Relaxed structures from a DFT study of Hf on Si's site in Si3N4 (P63/m)

They can include metastable forms and reference structures, such as a clean host or a free molecule. Learned potentials proposed many of the starting structures, and made any amorphous part.

A periodic cell (HfN96Si71, charge -4), relaxed in r2SCAN:
168
Lattice="0 13.1731 0 11.4083 6.5866 0 -3.8028 6.5866 -11.6244" pbc="T T T"
N 1.044 11.003 -10.901
N 3.837 10.985 -10.897
Si -2.217 11.664 -10.9
Si 5.437 11.72 -10.897
Si 2.45 12.015 -10.906
N -2.348 13.41 -10.905
N 5.085 13.431 -10.901
N 7.842 13.385 -10.88
N 1.311 15.054 -10.918
Hf 7.605 15.294 -10.894
Si -0.227 15.94 -10.916
N -2.754 17.455 -10.897
N 0.041 17.552 -10.907
N 4.829 17.57 -10.9
N 7.67 17.595 -10.889
Si 1.526 18.242 -10.897
Si 6.291 18.53 -10.891
Si -2.146 19.122 -10.894
N 1.423 19.992 -10.89
N 5.174 21.711 -10.88
Si 3.597 22.439 -10.883
Si -2.406 14.337 -9.459
Si 2.169 14.676 -9.484
N -1.026 15.36 -9.457
Si 4.01 17.087 -9.453
Si 7.817 23.652 -9.453
N -1.363 6.461 -9.386
Si -1.692 8.231 -9.391
N 0.002 8.824 -9.384
N 2.78 8.76 -9.438
Si 0.223 10.513 -9.444
N 6.22 11.187 -9.434
N -1.331 11.265 -9.439
N 2.395 12.95 -9.444
Si 5.121 14.345 -9.389
N 3.734 15.377 -9.444
N 2.45 17.831 -9.445
N 6.188 19.534 -9.444
Si 1.337 20.924 -9.445
Si 6.014 21.248 -9.438
N 7.594 21.935 -9.424
N 6.404 15.4 -9.171
Si -1.358 5.462 -8.028
Si 3.589 9.239 -7.995
N 3.803 10.949 -7.987
N 1.031 10.999 -7.976
Si 5.388 11.637 -7.988
Si -2.208 11.652 -7.999
Si 2.436 12.004 -7.997
N 5.141 13.34 -7.952
N -2.397 13.38 -8.003
N 1.353 15.123 -8.025
Si -0.217 15.866 -8.033
N 0.013 17.569 -7.967
N 4.806 17.608 -7.985
Si 1.599 18.247 -8.009
Si 6.228 18.593 -7.997
N 1.416 19.973 -7.981
N 5.175 21.709 -7.984
N 8.634 24.175 -7.998
Si 7.387 15.846 -7.905
N 7.612 17.574 -7.935
N -2.433 8.598 -7.8
N 2.405 12.955 -6.551
Si 2.22 14.681 -6.6
N -1.024 15.352 -6.583
N 3.808 15.366 -6.564
Si 8.99 20.915 -6.561
N -1.385 6.366 -6.511
Si 1.382 7.736 -6.534
Si -1.581 8.088 -6.455
N 2.792 8.747 -6.535
N 0.012 8.779 -6.483
Si 0.215 10.493 -6.534
Si 7.831 10.508 -6.55
N -1.356 11.221 -6.536
N 6.236 11.195 -6.534
Si 5.193 14.325 -6.523
Si 4.014 17.085 -6.549
N 2.432 17.793 -6.54
N 6.202 19.551 -6.536
Si 6.023 21.273 -6.538
N 7.609 21.96 -6.538
N 6.582 15.344 -6.431
N 1.386 15.129 -5.173
N 0.014 4.376 -5.091
Si 1.599 5.061 -5.088
Si -1.367 5.418 -5.076
N 1.416 6.788 -5.079
N 5.181 8.548 -5.087
Si 3.597 9.254 -5.09
N 1.027 10.992 -5.081
N 3.811 10.965 -5.108
N 8.624 11.001 -5.085
Si 5.398 11.649 -5.081
Si 2.432 12.01 -5.091
N 5.213 13.368 -5.07
Si -0.196 15.832 -5.146
N 4.825 17.587 -5.094
N 7.617 17.555 -5.058
Si 9.205 18.24 -5.09
Si 6.234 18.596 -5.092
N 9.005 19.961 -5.111
N 8.996 15.135 -5
Si 7.412 15.832 -5.023
N 2.416 12.953 -3.658
Si 2.223 14.676 -3.72
N -1.027 15.341 -3.737
N 3.817 15.366 -3.688
Si 8.99 20.914 -3.656
N 2.446 4.632 -3.64
N 6.199 6.376 -3.644
Si 1.388 7.738 -3.627
Si 6.015 8.101 -3.631
N 0.009 8.782 -3.607
N 2.785 8.764 -3.645
N 7.603 8.782 -3.643
Si 0.226 10.503 -3.617
Si 7.816 10.501 -3.63
N 6.23 11.2 -3.631
N 10.015 12.956 -3.618
Si 5.186 14.322 -3.62
Si 9.832 14.677 -3.578
N 6.592 15.335 -3.586
Si 4.018 17.08 -3.641
N 10.045 17.791 -3.637
N 1.372 15.184 -2.374
Si -0.217 2.669 -2.264
N 0.009 4.395 -2.219
Si 1.596 5.062 -2.177
Si 6.238 5.421 -2.192
N 1.414 6.792 -2.184
N 5.154 8.538 -2.198
Si 3.584 9.28 -2.182
N 1.03 10.998 -2.17
N 3.812 10.983 -2.223
N 8.61 11.017 -2.19
Si 5.398 11.661 -2.161
Si 10.034 12.001 -2.162
N 5.215 13.385 -2.173
N 7.607 17.538 -2.182
N 4.834 17.589 -2.201
Si 9.192 18.227 -2.183
N 8.935 19.929 -2.227
Si 2.441 12.049 -2.141
N 8.98 15.122 -2.14
Si 7.395 15.827 -2.139
N 10.213 8.803 -0.998
Si 8.921 7.757 -0.788
N 2.777 8.774 -0.754
N 7.535 8.791 -0.75
N 2.428 13.047 -0.782
Si 2.111 14.819 -0.782
N 3.805 15.411 -0.787
Si 4.026 3.927 -0.733
N 2.471 4.676 -0.735
N 6.196 6.365 -0.747
Si 1.398 7.749 -0.728
Si 5.969 8.091 -0.729
N -0.01 8.76 -0.734
Si 0.212 10.478 -0.715
Si 7.812 10.501 -0.723
N 6.252 11.244 -0.727
N 9.993 12.944 -0.713
Si 5.14 14.337 -0.71
Si 9.818 14.658 -0.696
N 6.581 15.348 -0.701
N 10.025 17.78 -0.737

A periodic cell (HfN96Si71, charge -3, atomic moments summing to 0.6 μB), relaxed in r2SCAN:
168
Lattice="0 13.1731 0 11.4083 6.5866 0 -3.8028 6.5866 -11.6244" pbc="T T T"
N 1.032 10.988 -10.908
N 3.823 10.987 -10.904
Si -2.213 11.664 -10.909
Si 5.419 11.691 -10.899
Si 2.425 12.006 -10.914
N -2.359 13.414 -10.91
N 5.223 13.429 -10.899
N 1.316 15.148 -10.925
Hf 7.631 15.38 -10.89
Si -0.258 15.966 -10.918
N -2.769 17.546 -10.897
N 4.823 17.581 -10.903
N 7.659 17.592 -10.899
N -0.075 17.651 -10.922
Si 1.512 18.256 -10.902
Si 6.282 18.551 -10.893
N 1.438 19.99 -10.914
N 5.178 21.727 -10.884
Si 3.588 22.432 -10.881
Si -1.656 18.94 -10.83
N -2.906 7.042 -10.457
N -0.062 8.777 -9.453
Si 0.188 10.469 -9.466
N 2.389 12.956 -9.469
Si -2.412 14.344 -9.462
Si 2.17 14.682 -9.493
N -1.026 15.377 -9.458
N 3.742 15.368 -9.462
Si 4.004 17.083 -9.46
N 2.414 17.79 -9.463
Si -1.711 7.978 -9.417
N 2.755 8.757 -9.445
N 6.23 11.205 -9.44
N -1.343 11.263 -9.449
Si 5.136 14.347 -9.387
N 6.2 19.545 -9.445
Si 1.306 20.898 -9.446
Si 6.021 21.266 -9.442
N 7.603 21.963 -9.432
Si 7.833 23.689 -9.449
N -0.983 19.536 -9.269
N 6.413 15.413 -9.192
Si 3.58 9.235 -8.005
N 3.799 10.948 -8.008
N 1.021 10.97 -8.008
Si 5.385 11.635 -7.991
Si -2.208 11.652 -8.01
Si 2.419 11.992 -8.023
N 5.151 13.34 -7.959
N -2.398 13.382 -8.011
N 1.361 15.086 -8.03
Si -0.199 15.821 -8.014
N 4.799 17.61 -7.996
Si 1.618 18.235 -7.994
Si 6.229 18.592 -8.001
N 1.486 19.961 -7.972
N 5.174 21.715 -7.99
N 8.656 24.191 -7.988
Si -1.282 5.4 -7.942
N -2.462 8.501 -7.879
Si 7.385 15.838 -7.906
N 0.062 17.5 -7.904
N 7.614 17.565 -7.938
Si 0.215 10.477 -6.554
N 2.403 12.938 -6.574
Si 2.23 14.663 -6.605
N -1.02 15.326 -6.576
N 3.814 15.356 -6.571
Si 8.984 20.908 -6.563
N -1.358 6.346 -6.474
Si 1.396 7.729 -6.539
Si -1.582 8.066 -6.496
N 0.009 8.762 -6.523
N 2.792 8.758 -6.535
Si 7.836 10.508 -6.546
N -1.359 11.206 -6.549
N 6.24 11.193 -6.54
Si 5.199 14.319 -6.527
Si 4.024 17.077 -6.548
N 2.448 17.782 -6.53
N 6.204 19.551 -6.542
Si 6.021 21.274 -6.544
N 7.61 21.96 -6.543
N 6.582 15.346 -6.44
N 1.393 15.125 -5.184
N 0.021 4.366 -5.069
Si 1.606 5.058 -5.085
N 1.425 6.785 -5.081
N 5.184 8.546 -5.091
Si 3.602 9.255 -5.096
N 1.028 10.983 -5.1
N 3.817 10.964 -5.114
N 8.629 10.994 -5.077
Si 5.403 11.645 -5.086
Si 2.433 12 -5.113
N 5.224 13.364 -5.075
Si -0.191 15.823 -5.144
N 4.836 17.583 -5.097
N 7.62 17.552 -5.061
Si 9.208 18.232 -5.099
Si 6.24 18.595 -5.095
N 9 19.952 -5.117
Si -1.358 5.408 -5.045
N 9.001 15.129 -5.036
Si 7.417 15.832 -5.033
N 2.422 12.954 -3.687
Si 2.239 14.677 -3.736
N -1.025 15.334 -3.732
N 3.831 15.367 -3.699
Si 8.989 20.907 -3.666
N 2.453 4.632 -3.637
N 6.202 6.378 -3.648
Si 1.392 7.739 -3.635
Si 6.017 8.1 -3.637
N 0.014 8.782 -3.622
N 2.79 8.765 -3.648
N 7.606 8.778 -3.641
Si 0.231 10.502 -3.63
Si 7.82 10.494 -3.627
N 6.237 11.195 -3.634
N 10.01 12.959 -3.603
Si 5.2 14.322 -3.629
Si 9.835 14.682 -3.599
N 6.605 15.335 -3.594
Si 4.027 17.082 -3.644
N 10.049 17.789 -3.644
N 1.395 15.184 -2.384
Si -0.191 2.66 -2.28
N 0.005 4.391 -2.211
Si 1.597 5.068 -2.181
Si 6.242 5.431 -2.193
N 1.411 6.801 -2.186
N 5.158 8.543 -2.201
Si 3.586 9.284 -2.193
N 1.037 11.015 -2.187
N 3.815 10.986 -2.225
N 8.611 11.005 -2.174
Si 5.399 11.659 -2.176
Si 10.033 12.004 -2.152
Si 2.45 12.061 -2.177
N 5.241 13.382 -2.183
N 8.993 15.138 -2.155
N 7.611 17.547 -2.177
N 4.841 17.598 -2.205
Si 9.197 18.229 -2.193
N 8.927 19.928 -2.235
Si 7.404 15.833 -2.148
N 10.302 8.706 -0.981
Si 8.94 7.74 -0.794
N 2.773 8.796 -0.753
N 2.459 13.06 -0.813
Si 2.139 14.838 -0.791
N 3.825 15.413 -0.811
Si 4.026 3.931 -0.746
N 2.475 4.689 -0.745
N 6.193 6.381 -0.738
Si 1.393 7.758 -0.732
Si 5.974 8.112 -0.734
N -0.001 8.788 -0.731
N 7.561 8.784 -0.741
Si 0.232 10.511 -0.721
Si 7.8 10.502 -0.716
N 6.214 11.206 -0.721
N 9.997 12.961 -0.713
Si 5.161 14.345 -0.731
Si 9.825 14.68 -0.703
N 6.596 15.35 -0.711
N 10.045 17.812 -0.737

A periodic cell (HfN96Si71, charge -1, atomic moments summing to 0.5 μB), relaxed in r2SCAN:
168
Lattice="0 13.1731 0 11.4083 6.5866 0 -3.8028 6.5866 -11.6244" pbc="T T T"
N -2.391 8.496 -10.9
N 1.013 10.984 -10.899
N 3.785 10.956 -10.894
Si 5.381 11.622 -10.898
Si -2.175 11.737 -10.901
Si 2.412 12.006 -10.901
N 5.197 13.329 -10.901
N -2.297 13.461 -10.905
N 1.338 15.129 -10.907
Si -0.22 15.872 -10.913
Hf 7.102 15.882 -10.899
N 4.909 17.514 -10.898
N -2.791 17.61 -10.898
N 0.004 17.582 -10.904
N 7.634 17.828 -10.894
Si 1.597 18.251 -10.897
Si -1.38 18.626 -10.9
Si 6.213 18.705 -10.894
N 1.395 19.971 -10.891
N 5.186 21.755 -10.889
Si 3.585 22.42 -10.883
N 2.369 12.957 -9.453
Si 5.147 14.331 -9.456
Si 2.182 14.681 -9.46
N -1.024 15.399 -9.453
N 2.451 17.809 -9.453
N -1.398 6.379 -9.43
Si -1.6 8.106 -9.446
N 2.787 8.738 -9.434
N -0.001 8.787 -9.425
Si 0.204 10.499 -9.443
N -1.365 11.231 -9.448
N 6.219 11.189 -9.436
Si -2.406 14.364 -9.448
N 3.751 15.361 -9.45
Si 4.022 17.058 -9.443
N 6.134 19.596 -9.416
Si 1.37 20.916 -9.436
Si 6.013 21.316 -9.427
N 7.61 21.974 -9.442
Si 7.814 23.692 -9.442
N 6.481 15.281 -9.1
Si -1.373 5.436 -7.985
N -2.403 8.571 -7.959
Si 3.586 9.251 -7.984
N 1.017 10.993 -7.991
N 3.786 10.958 -7.995
Si 5.371 11.647 -7.985
Si -2.215 11.662 -7.999
Si 2.42 12.013 -7.998
N 5.121 13.34 -7.972
N -2.397 13.39 -8.011
N 1.364 15.137 -8.003
Si -0.204 15.864 -8.014
N 0.016 17.575 -7.993
N 4.813 17.592 -7.99
N 7.603 17.567 -7.961
Si 1.608 18.247 -7.994
Si 6.215 18.608 -7.987
N 1.41 19.967 -7.984
N 5.181 21.754 -7.973
N 8.625 24.184 -7.986
Si 7.408 15.838 -7.854
Si 2.224 14.69 -6.563
N -1.022 15.353 -6.585
N 3.812 15.367 -6.55
Si 8.986 20.917 -6.552
N -1.401 6.382 -6.528
Si 1.383 7.74 -6.531
Si -1.578 8.107 -6.52
N 2.788 8.75 -6.532
N 0.011 8.785 -6.52
Si 0.208 10.502 -6.54
Si 7.812 10.505 -6.538
N -1.375 11.21 -6.544
N 6.226 11.2 -6.535
N 2.382 12.964 -6.548
Si 5.189 14.313 -6.541
Si 4.019 17.081 -6.539
N 2.435 17.792 -6.539
N 6.192 19.557 -6.531
Si 6.017 21.283 -6.53
N 7.608 21.96 -6.54
N 6.598 15.325 -6.424
Si -0.197 15.842 -5.154
N 0.005 4.389 -5.103
Si 1.595 5.066 -5.087
Si -1.378 5.429 -5.081
N 1.411 6.791 -5.079
N 5.181 8.559 -5.08
Si 3.597 9.26 -5.088
N 1.016 11.001 -5.088
N 3.801 10.974 -5.093
N 8.622 11.005 -5.086
Si 5.392 11.653 -5.082
Si 2.421 12.018 -5.096
N 5.202 13.371 -5.073
N 1.393 15.151 -5.117
N 8.999 15.15 -5.063
N 4.821 17.585 -5.086
N 7.607 17.56 -5.061
Si 9.195 18.244 -5.089
Si 6.225 18.602 -5.081
N 9.003 19.963 -5.107
Si 7.408 15.84 -5.017
Si 2.225 14.694 -3.658
N -1.01 15.329 -3.749
N 3.814 15.37 -3.65
N 2.431 4.622 -3.633
N 6.183 6.378 -3.631
Si 1.385 7.746 -3.631
Si 6.019 8.103 -3.629
N 0.008 8.787 -3.623
N 2.783 8.77 -3.64
N 7.609 8.783 -3.637
Si 0.208 10.506 -3.634
Si 7.817 10.497 -3.634
N 6.232 11.202 -3.631
N 2.398 12.969 -3.649
N 10.001 12.969 -3.63
Si 5.186 14.322 -3.628
Si 9.827 14.696 -3.618
N 6.593 15.33 -3.588
Si 4.015 17.086 -3.634
N 10.032 17.791 -3.637
Si 8.988 20.903 -3.637
Si -0.197 2.664 -2.318
N -0.001 4.393 -2.206
Si 1.59 5.074 -2.179
Si 6.223 5.427 -2.179
N 1.413 6.804 -2.175
N 5.163 8.549 -2.188
Si 3.596 9.279 -2.197
N 1.02 11.011 -2.186
N 3.816 10.988 -2.194
N 8.614 11.005 -2.183
Si 5.408 11.66 -2.175
Si 2.429 12.024 -2.191
Si 10.019 12.02 -2.177
N 5.209 13.378 -2.172
N 1.399 15.156 -2.217
N 8.988 15.169 -2.177
N 7.59 17.545 -2.166
N 4.821 17.58 -2.183
Si 9.175 18.235 -2.187
N 8.922 19.928 -2.207
Si 7.392 15.837 -2.15
N 10.282 8.695 -1.074
N 2.779 8.814 -0.751
Si 4.007 3.911 -0.731
N 2.438 4.643 -0.729
N 6.172 6.371 -0.725
Si 8.948 7.744 -0.721
Si 1.398 7.779 -0.736
Si 5.982 8.095 -0.729
N 0.006 8.801 -0.725
N 7.552 8.775 -0.733
Si 0.209 10.519 -0.731
Si 7.824 10.472 -0.73
N 6.252 11.222 -0.716
N 2.405 12.966 -0.745
N 9.938 13.009 -0.747
Si 5.172 14.329 -0.722
Si 2.204 14.693 -0.73
Si 9.818 14.729 -0.726
N 6.59 15.323 -0.706
N 3.802 15.373 -0.745
N 10.022 17.777 -0.735

A periodic cell (HfN48Si35, charge -4), relaxed in r2SCAN:
84
Lattice="3.8028 -6.5866 5.8122 -7.6055 0 5.8122 -3.8028 -6.5866 -5.8122" pbc="T T T"
N -2.82 -8.711 -2.22
N -6.311 -6.38 -2.212
N -2.399 -4.566 -2.168
Si -4.016 -3.938 -2.126
Si -6.244 -5.457 -0.759
Si -2.795 -9.656 -0.674
N -5.275 -8.533 -0.722
N -9.029 -6.776 -0.73
N -1.443 -6.745 -0.739
Si -1.59 -5.034 -0.731
N -4.812 -4.473 -0.677
N -1.434 -1.986 -0.734
Hf -0.599 -10.403 0.509
Si -6.023 -8.099 0.677
Si -9.019 -7.709 0.745
Si -1.395 -7.644 0.747
N -6.257 -6.361 0.74
N -2.428 -4.588 0.734
Si -4.042 -3.95 0.748
N -3.871 -2.243 0.723
Si -2.275 -1.578 0.742
N -7.655 -8.76 0.761
N -2.751 -8.709 0.843
N 0.039 -8.481 0.805
Si -2.43 -11.984 2.091
Si -5.366 -11.62 2.134
N -3.813 -10.941 2.119
Si -3.636 -9.23 2.194
N -5.21 -8.511 2.185
N -9 -6.782 2.214
N -1.496 -6.723 2.221
Si -6.261 -5.441 2.19
Si 1.364 -5.413 2.209
Si -9.213 -5.044 2.155
Si -1.598 -5.012 2.203
N -7.604 -4.372 2.236
N -4.842 -4.442 2.195
N -0.009 -4.352 2.151
Si -7.416 -2.663 2.2
Si 0.156 -2.627 2.209
N -1.45 -2.009 2.191
N -1.049 -11.091 2.391
N -6.086 -11.093 3.569
Si -7.774 -10.669 3.598
Si -6.042 -8.131 3.65
Si 1.529 -8.075 3.623
Si -1.409 -7.72 3.641
N 1.236 -6.406 3.594
N -2.477 -4.587 3.625
Si -4.038 -3.874 3.619
N -3.858 -2.179 3.583
N -6.612 -2.143 3.646
Si -5.202 -1.121 3.63
N -7.605 -8.863 3.678
N -0.049 -8.797 3.668
N -2.817 -8.74 3.658
Si -8.991 -7.786 3.659
N -6.232 -6.384 3.655
Si -2.232 -1.504 3.691
N -8.21 -11.811 4.745
N -0.021 -4.453 4.976
Si -5.404 -11.624 5.093
N -3.784 -10.964 5.073
Si -3.607 -9.26 5.098
N -5.165 -8.508 5.106
N -1.487 -6.778 5.095
Si -6.225 -5.393 5.087
Si -1.591 -5.016 5.058
N -7.605 -4.353 5.1
N -4.838 -4.363 5.061
Si -7.434 -2.627 5.094
Si 1.491 -5.393 5.194
N -6.141 -11.162 6.537
Si -1.407 -7.731 6.533
N -6.105 -6.286 6.532
N -2.45 -4.6 6.514
Si -4.027 -3.88 6.521
N -6.647 -2.113 6.544
N -2.805 -8.762 6.56
Si -5.987 -8.012 6.559
N 1.299 -6.497 6.563
N -4.826 -4.406 7.945
N -5.167 -8.512 8.009
N -1.459 -6.773 7.977

A periodic cell (HfN48Si35, charge -4), relaxed in r2SCAN:
84
Lattice="3.8028 -6.5866 5.8122 -7.6055 0 5.8122 -3.8028 -6.5866 -5.8122" pbc="T T T"
N -2.916 -8.449 -2.308
N -6.272 -6.463 -2.195
N -2.35 -4.602 -2.177
Si -3.977 -3.988 -2.141
N -1.776 -10.309 -1.228
Si -3.311 -9.451 -0.847
N -8.99 -6.802 -0.763
Si -6.224 -5.494 -0.779
N -5.098 -8.62 -0.75
N -1.394 -6.774 -0.749
Si -1.545 -5.07 -0.733
N -4.768 -4.547 -0.697
N -1.384 -2.01 -0.726
Hf -0.456 -10.578 0.532
N -7.566 -8.798 0.686
N -2.709 -8.775 0.742
N 0.058 -8.579 0.725
Si -5.942 -8.153 0.673
Si -8.932 -7.728 0.699
Si -1.351 -7.691 0.725
N -6.189 -6.419 0.717
N -2.376 -4.654 0.737
Si -4.004 -4.054 0.738
N -3.845 -2.374 0.696
Si -2.299 -1.639 0.722
Si -2.415 -12.097 2.042
Si -5.349 -11.674 2.131
N -3.771 -11.004 2.126
Si -3.557 -9.305 2.144
N -8.904 -6.774 2.145
Si 0.209 -2.605 2.146
N -1.422 -2.052 2.141
N -5.123 -8.547 2.161
N -1.407 -6.772 2.203
Si -6.217 -5.478 2.176
Si -9.142 -5.06 2.15
Si -1.534 -5.05 2.207
N -4.789 -4.508 2.195
N -7.546 -4.389 2.208
N 0.048 -4.346 2.204
Si -7.365 -2.673 2.164
Si 1.453 -5.386 2.255
N -1.019 -11.214 2.405
N -6.107 -11.141 3.533
N -7.562 -8.764 3.577
N -2.758 -8.812 3.61
N 0.014 -8.827 3.638
Si -5.989 -8.128 3.618
Si 1.598 -8.083 3.634
Si -1.371 -7.783 3.617
Si -8.953 -7.74 3.592
N -2.434 -4.649 3.626
Si -3.999 -3.939 3.627
N -6.566 -2.191 3.628
N -3.796 -2.237 3.598
Si -2.175 -1.564 3.645
Si -5.157 -1.165 3.613
N -6.168 -6.388 3.652
N 1.425 -6.378 3.67
Si -7.852 -10.549 3.761
Si -5.411 -11.64 5.031
N -3.76 -10.997 5.055
Si -3.558 -9.29 5.078
N -5.119 -8.52 5.083
N -1.477 -6.861 5.06
Si -6.184 -5.426 5.104
Si -1.62 -5.131 5.086
N -0.1 -4.49 5.138
N -7.566 -4.384 5.104
N -4.799 -4.402 5.078
Si -7.385 -2.663 5.074
Si 1.459 -5.36 5.236
N -6.085 -11.22 6.528
N -2.748 -8.794 6.532
Si -5.97 -8.043 6.539
Si -1.287 -7.768 6.528
N -2.449 -4.681 6.518
N -6.567 -2.14 6.504
N 0.962 -6.645 6.584
N -6.107 -6.313 6.568
Si -3.984 -3.931 6.554
N -5.136 -8.534 7.995
N -1.456 -6.831 7.981
N -4.745 -4.429 7.979

A periodic cell (HfN48Si35), relaxed in HSE06:
84
Lattice="3.8028 -6.5866 5.8122 -7.6055 0 5.8122 -3.8028 -6.5866 -5.8122" pbc="T T T"
N -2.779 -8.759 -2.176
N -2.416 -4.594 -2.182
N -6.267 -6.439 -2.124
Si -4.03 -3.945 -2.083
N -1.161 -11.057 -0.981
Si -3.571 -9.29 -0.728
N -5.146 -8.559 -0.709
N -8.994 -6.808 -0.74
N -1.457 -6.757 -0.737
Si -6.216 -5.451 -0.7
Si -1.585 -5.033 -0.726
N -1.372 -1.955 -0.739
N -4.802 -4.451 -0.64
Hf -0.345 -10.479 0.731
N -7.59 -8.779 0.716
N -2.691 -8.849 0.731
N 0.049 -8.543 0.732
Si -5.999 -8.112 0.734
Si -8.969 -7.733 0.726
Si -1.386 -7.656 0.73
N -2.399 -4.581 0.739
N -3.788 -2.189 0.728
Si -2.196 -1.51 0.726
N -6.198 -6.394 0.75
Si -3.993 -3.908 0.766
Si -2.511 -12.075 2.249
Si -5.427 -11.665 2.17
N -3.846 -10.994 2.172
Si -3.578 -9.289 2.188
N -5.153 -8.554 2.18
N -8.99 -6.804 2.195
N -1.468 -6.761 2.198
Si -6.207 -5.438 2.19
Si 1.39 -5.412 2.163
Si -9.154 -5.081 2.192
Si -1.58 -5.038 2.194
N -7.573 -4.391 2.206
N -4.806 -4.423 2.191
N 0.011 -4.374 2.186
Si -7.379 -2.677 2.182
Si 0.225 -2.659 2.177
N -1.361 -1.956 2.184
N -1.161 -11.072 2.437
Si -7.827 -10.506 3.544
N -6.238 -11.214 3.628
N -7.594 -8.791 3.642
N -2.781 -8.766 3.632
N -0.017 -8.817 3.633
Si -5.998 -8.109 3.638
Si 1.577 -8.142 3.607
Si -8.979 -7.744 3.644
Si -1.382 -7.746 3.628
N -6.19 -6.385 3.64
N 1.322 -6.436 3.569
N -2.424 -4.598 3.638
Si -4.007 -3.909 3.624
N -6.574 -2.166 3.63
N -3.792 -2.21 3.618
Si -5.163 -1.162 3.624
Si -2.203 -1.551 3.65
Si 1.298 -5.486 5.012
Si -5.354 -11.674 5.067
N -3.773 -10.98 5.062
Si -3.577 -9.268 5.085
N -5.152 -8.546 5.086
N -1.408 -6.8 5.083
Si -6.213 -5.402 5.068
Si -1.616 -5.077 5.085
N -7.598 -4.372 5.087
N -4.824 -4.382 5.052
N -0.037 -4.407 5.087
Si -7.387 -2.655 5.08
N -6.12 -11.265 6.535
N -2.772 -8.771 6.539
Si -5.953 -8.018 6.531
Si -1.374 -7.75 6.533
N 1.426 -6.36 6.535
N -6.112 -6.309 6.517
N -2.451 -4.635 6.528
Si -4.015 -3.903 6.494
N -6.581 -2.153 6.535
N -4.822 -4.393 7.921
N -5.155 -8.549 7.979
N -1.401 -6.799 7.982

A periodic cell (HfN48Si35, charge -1, net moment 1 μB), relaxed in HSE06:
84
Lattice="3.8028 -6.5866 5.8122 -7.6055 0 5.8122 -3.8028 -6.5866 -5.8122" pbc="T T T"
N -2.773 -8.751 -2.178
N -6.279 -6.434 -2.156
N -2.387 -4.582 -2.165
Si -3.997 -3.944 -2.049
N -1.122 -11.066 -1.069
Si -3.564 -9.294 -0.729
N -5.137 -8.548 -0.714
N -9 -6.803 -0.743
N -1.455 -6.753 -0.742
Si -6.221 -5.454 -0.73
Si -1.565 -5.031 -0.723
N -1.369 -1.988 -0.738
N -4.796 -4.468 -0.621
Hf -0.488 -10.466 0.729
N -7.583 -8.775 0.704
N -2.677 -8.842 0.728
N 0.043 -8.517 0.733
Si -5.992 -8.104 0.727
Si -8.967 -7.728 0.723
Si -1.378 -7.643 0.732
N -6.207 -6.389 0.741
N -2.387 -4.586 0.747
N -3.801 -2.225 0.739
Si -2.205 -1.561 0.726
Si -3.995 -3.937 0.779
Si -2.451 -12.038 2.174
Si -5.4 -11.669 2.163
N -3.831 -10.993 2.164
Si -3.567 -9.297 2.182
N -5.138 -8.543 2.173
N -8.991 -6.798 2.19
N -1.472 -6.759 2.209
Si -6.223 -5.439 2.187
Si 1.417 -5.418 2.189
Si -9.185 -5.068 2.172
Si -1.564 -5.037 2.201
N -7.587 -4.39 2.2
N -4.807 -4.441 2.203
N 0.03 -4.382 2.188
Si -7.385 -2.678 2.183
Si 0.233 -2.668 2.181
N -1.362 -1.99 2.187
N -1.114 -11.096 2.519
Si -7.79 -10.498 3.51
N -6.209 -11.203 3.608
N -7.58 -8.777 3.616
N -2.779 -8.768 3.634
Si -5.988 -8.104 3.633
Si 1.58 -8.123 3.619
Si -1.376 -7.751 3.633
Si -8.971 -7.738 3.638
N -6.188 -6.381 3.643
N 1.332 -6.425 3.599
N -2.416 -4.601 3.64
Si -3.998 -3.913 3.622
N -6.569 -2.173 3.629
N -3.788 -2.213 3.617
Si -2.201 -1.534 3.643
Si -5.157 -1.16 3.624
N -0.007 -8.811 3.659
N -4.809 -4.386 5.048
Si -5.381 -11.662 5.083
N -3.783 -10.982 5.069
Si -3.58 -9.273 5.084
N -5.15 -8.541 5.085
N -1.416 -6.807 5.089
Si -6.195 -5.409 5.081
Si 1.355 -5.444 5.083
Si -1.597 -5.081 5.085
N -7.575 -4.378 5.098
N -0.03 -4.405 5.08
Si -7.378 -2.661 5.082
N -6.173 -11.268 6.533
N -2.774 -8.777 6.539
Si -5.961 -8.029 6.537
Si -1.371 -7.761 6.536
N 1.411 -6.438 6.533
N -6.089 -6.312 6.53
N -2.434 -4.63 6.523
Si -3.998 -3.9 6.482
N -6.575 -2.155 6.537
N -4.805 -4.384 7.897
N -5.155 -8.545 7.987
N -1.408 -6.807 7.979
